Crystal record: TiWCoAl3 (Amm2)

This crystal was built from TiTaCoAl3 (Amm2; itself made from TiAl2 by substitution) by replacing Ta by W.

Method
Structure relaxed by PBEsol in the program VASP. Also run on that structure: r2SCAN (VASP). Relaxed separately: the machine-learned potential SevenNet-0.

Computing times, on virtual CPUs of a shared server
Method | k-points | One run
PBEsol (VASP) | 9×10×10 | 3.4 min on 6 CPUs
r2SCAN (VASP) | 9×10×10 | 11 min on 16 CPUs
SevenNet-0 | n/a | under 1 s on 1 CPU
One run is the wall time to compute the 6-atom cell from scratch, at fixed geometry with those k-points, plus any analysis of its bands, orbitals and charges, which differs between methods.

The density of states is a broadened average over interpolated bands, and can be 20% or more from the value at the Fermi level itself. Bulk TiWCoAl3 was computed with parallel spins. At its relaxed geometry under PBEsol, one antiparallel start ends within 15 meV per magnetic atom, so the true order is left open.

Structure
The crystal is orthorhombic (Amm2). Its primitive cell in fractional coordinates:
a, b, c = 3.885, 6.146, 6.146 Å; α, β, γ = 35.27°, 90°, 90°
Al 0.5 0.9987 0.9987
Al 0.5 0.3358 0.3358
Al 0.5 0.6622 0.6622
Ti 0 0.838 0.838
Co 0 0.5053 0.5053
W 0 0.1599 0.1599

Stability
At 0 K, SevenNet-0 finds it unstable, with imaginary vibration in a supercell of 48 atoms (down to 41i cm⁻¹).

Properties
Property | Method and value
Formation energy (eV/atom) | PBEsol gives −0.229, SevenNet-0 gives −0.372
Spin moment per atom (μB) | PBEsol gives 0.06, r2SCAN gives 0.19
Volume per atom (Å³) | PBEsol gives 14.13, SevenNet-0 gives 14.35
Bulk modulus (GPa) | SevenNet-0 gives 162
Density of states at E_F (states/eV per atom) | PBEsol gives 0.66, r2SCAN gives 0.54

It has no band gap in PBEsol, and the states at the Fermi level are mainly Co d and W d. The force field EAM has no result, as it relaxes the crystal to another structure.